TiWNi2Si2 (P21/m)

The starting structure is that of TiNiSi (Pnma), with 1/2 of the Ti replaced by W in one ordered arrangement.

We optimised the atoms and lattice with plane-wave r2SCAN in VASP, keeping the symmetry. For comparison we relaxed it with PBEsol (VASP) and the machine-learned potential PET-OMat-S.

Computing times, on virtual CPUs of a shared Intel Xeon server
Method | k-points | One run
r2SCAN (VASP) | 5×9×5 | not given
r2SCAN (GPAW) | 5×9×5 | 7.2 min on 8 CPUs
PBEsol (VASP) | 5×9×5 | not given
LAK (VASP) | 5×9×5 | not given
PET-OMat-S | n/a | under 1 s on 1 CPU
One run is the wall time to compute the 12-atom cell from scratch, at fixed geometry with those k-points, plus any analysis of its bands, orbitals and charges, which differs between methods.

The properties listed below are for a state with no moment on Ni. The density of states is a broadened average over interpolated bands, and can be 20% or more from the value at the Fermi level itself. The k-mesh alone can make changes of about 3% in the density of states, so its trend here is hardly resolved.

The crystal is monoclinic (P21/m). Its primitive cell in extended XYZ format, in Å:
12
Lattice="6.0873 0 -0.0634 0 3.6211 0 -0.0731 0 6.9306" pbc="T T T"
Si 1.34 2.716 2.611
Si 4.674 0.905 4.256
Si 4.392 2.716 0.788
Si 1.622 0.905 6.079
Ti 2.86 2.716 4.688
Ti 3.154 0.905 2.179
Ni 5.166 2.716 2.98
Ni 0.848 0.905 3.887
Ni 2.111 2.716 0.447
Ni 3.903 0.905 6.42
W 5.902 2.716 5.71
W 0.112 0.905 1.157

At 0 K, PET-OMat-S finds no imaginary vibration in a supercell of 48 atoms.

Method | Formation energy (eV/atom) | Volume per atom (Å³) | Bulk modulus (GPa) | Density of states within 0.4 eV of E_F (states/eV per atom)
r2SCAN | −0.620 | 12.73 | n/a | 0.59
PBEsol | −0.679 | 12.61 | n/a | 0.62
PET-OMat-S | −0.614 | 12.93 | 206 | n/a

It has no band gap in r2SCAN, and the states at the Fermi level are mainly Ni d, Ti d and W d.